Relaxed structures: CrAg8

One point defect at a time was put into CrAg8: Ag vacancy (next to 10 Ag and 2 Cr); Ag vacancy (next to 11 Ag and 1 Cr). The perfect cell has 27 atoms. Its lattice was held, and the atoms relaxed.

A neutral Ag vacancy (next to 10 Ag and 2 Cr) in CrAg8 (I4/mmm), 27-atom cell, spin-polarized, relaxed in r2SCAN:
{"group": "Fmm2", "cell": {"a": 12.294, "b": 12.297, "c": 12.294}, "sites": [["Ag", "4a", 0, 0, 0.3354], ["Ag", "8c", 0, 0.1651, 0.8326], ["Ag", "8c", 0, 0.1674, 0.166], ["Ag", "8d", 0.1633, 0, 0.8314], ["Ag", "8d", 0.1652, 0, 0.5013], ["Ag", "8d", 0.1669, 0, 0.1665], ["Ag", "16e", 0.1645, 0.1647, 0.6661], ["Ag", "16e", 0.1656, 0.1669, 0], ["Ag", "16e", 0.1665, 0.1665, 0.3339], ["Cr", "4a", 0, 0, 0.0003], ["Cr", "8c", 0, 0.1648, 0.5015]]}

A neutral Ag vacancy (next to 10 Ag and 2 Cr) in CrAg8 (I4/mmm), 27-atom cell, spin-polarized, relaxed in PBEsol:
{"group": "Fmm2", "cell": {"a": 12.115, "b": 12.17, "c": 12.115}, "sites": [["Ag", "4a", 0, 0, 0.3354], ["Ag", "8c", 0, 0.1651, 0.8331], ["Ag", "8c", 0, 0.1671, 0.1656], ["Ag", "8d", 0.1635, 0, 0.8319], ["Ag", "8d", 0.1636, 0, 0.5019], ["Ag", "8d", 0.1669, 0, 0.1663], ["Ag", "16e", 0.1641, 0.1648, 0.6659], ["Ag", "16e", 0.1656, 0.1666, 0.0001], ["Ag", "16e", 0.1664, 0.1665, 0.3339], ["Cr", "4a", 0, 0, 0.0003], ["Cr", "8c", 0, 0.1658, 0.5009]]}

A neutral Ag vacancy (next to 11 Ag and 1 Cr) in CrAg8 (I4/mmm), 27-atom cell, spin-polarized, relaxed in r2SCAN:
{"group": "Imm2", "cell": {"a": 8.693, "b": 12.297, "c": 8.693}, "sites": [["Ag", "2a", 0, 0, 0.335], ["Ag", "4c", 0.1666, 0.5, 0.8348], ["Ag", "4c", 0.1686, 0.5, 0.4993], ["Ag", "4c", 0.1698, 0.5, 0.1663], ["Ag", "4d", 0, 0.3327, 0.6673], ["Ag", "4d", 0, 0.3332, 0.3323], ["Ag", "8e", 0.1643, 0.1657, 0.8327], ["Ag", "8e", 0.1655, 0.1668, 0.1653], ["Ag", "8e", 0.1655, 0.1645, 0.5023], ["Cr", "2a", 0, 0, 0.9962], ["Cr", "4d", 0, 0.3341, 0.9999]]}

A neutral Ag vacancy (next to 11 Ag and 1 Cr) in CrAg8 (I4/mmm), 27-atom cell, spin-polarized, relaxed in PBEsol:
{"group": "Imm2", "cell": {"a": 8.567, "b": 12.17, "c": 8.567}, "sites": [["Ag", "2a", 0, 0, 0.335], ["Ag", "4c", 0.166, 0.5, 0.835], ["Ag", "4c", 0.1687, 0.5, 0.4996], ["Ag", "4c", 0.1691, 0.5, 0.1657], ["Ag", "4d", 0, 0.3327, 0.6678], ["Ag", "4d", 0, 0.3334, 0.3319], ["Ag", "8e", 0.1639, 0.1652, 0.833], ["Ag", "8e", 0.1653, 0.1669, 0.1651], ["Ag", "8e", 0.1662, 0.1649, 0.5019], ["Cr", "2a", 0, 0, 0.9977], ["Cr", "4d", 0, 0.3339, 0.9996]]}
